Relaxed structures: PbCdTe2

Films of PbCdTe2 with (11-20) faces were cut to different thicknesses. Each has the bulk's composition, and bare surfaces. Indices refer to the conventional cell of the ordered crystal (R-3m). On the cubic axes of the simpler crystal in which Cd and Pb aren't told apart, (11-20) is of the type {110}. The in-plane lattice was held at the bulk's, and all atoms relaxed.

The (11-20) surface of PbCdTe2 (R-3m), 4.4 Å film, relaxed in PBEsol (VASP):
8
Lattice="7.5984 -0.0004 0 -2.5543 7.1909 0 0 0 15.2028" pbc="T T F"
Te 1.36 1.455 6.37
Te 3.685 5.736 6.37
Pb -1.277 3.595 6.621
Cd 3.799 0 7.482
Cd 2.522 3.595 7.721
Pb 0 0 8.581
Te 4.962 2.14 8.833
Te 0.082 5.05 8.833
